Relaxed structures: HfPt2Se4Te2

In HfPt2Se4Te2, a fraction x of the Te atoms was replaced by S. Every composition used one cell of 18 atoms with 4 of these sites, and the atoms and the lattice relaxed.

HfPt2Se4Te2 (P1), relaxed in rev-vdW-DF2 (VASP):
18
Lattice="0.8347 -3.7255 -5.9656 0.6599 -3.7616 5.9663 -9.7483 -0.0007 -0.0025" pbc="T T T"
Te -1.126 -4.117 -4.432
Te -4.822 -2.909 -4.403
Se -6.922 -3.329 -1.875
Se 0.166 -5.806 -1.279
Se -3.328 -4.558 -1.302
Se -0.581 -2.063 -1.279
Se -4.076 -0.814 -1.302
Hf -5.832 -5.058 -0.229
Hf -6.579 -1.314 -0.229
Pt -8.083 -7.454 -0.034
Pt -8.83 -3.71 -0.034
Pt -1.959 -6.23 0.095
Pt -2.706 -2.487 0.095
Se -7.693 -5.429 1.518
Te -1.213 -4.135 1.534
Se -8.44 -1.686 1.517
Te -4.91 -2.927 1.563
Se -7.009 -3.347 4.091

HfPt2Se4S2 (P1), relaxed in rev-vdW-DF2 (VASP) (doubtful: the cells may differ in a second way, such as a distortion that only some of them made, so their differences needn't come from the stated change):
18
Lattice="0.7929 -3.5953 -5.7614 0.6487 -3.6249 5.7619 -9.3853 0.0027 -0.0225" pbc="T T T"
S -1.295 -4.012 -4.58
S -4.547 -2.785 -4.118
Se -3.154 -4.384 -1.598
Se 0.01 -5.629 -1.411
Se -6.624 -3.2 -1.412
Se -0.711 -2.019 -1.411
Pt -2.037 -6.038 -0.005
Pt 0.663 -3.622 -0.035
Pt -2.758 -2.428 -0.006
Hf -5.04 -4.761 0.141
Hf -5.761 -1.151 0.14
S -1.368 -4.027 1.182
Se -7.444 -5.24 1.408
Se -8.165 -1.63 1.408
S -4.619 -2.799 1.644
Se -3.226 -4.399 4.164
Se -6.696 -3.215 4.349
Pt 0.591 -3.636 5.727
